Relaxed structures: WHfSe4

In WHfSe4, every Se atom was replaced by S or Te. Each began in the structure of WHfSe4, and the atoms and the lattice relaxed within its symmetry.

WHfS4 (P3m1), held on the lattice of WHfSe4, relaxed in rev-vdW-DF2 (VASP):
{"group": "P3m1", "cell": {"a": 3.544, "c": 12.52}, "sites": [["Hf", "1a", 0, 0, 0.1264], ["S", "1a", 0, 0, 0.7358], ["S", "1b", "1/3", "2/3", 0.0072], ["S", "1b", "1/3", "2/3", 0.5114], ["S", "1c", "2/3", "1/3", 0.2455], ["W", "1c", "2/3", "1/3", 0.6236]]}
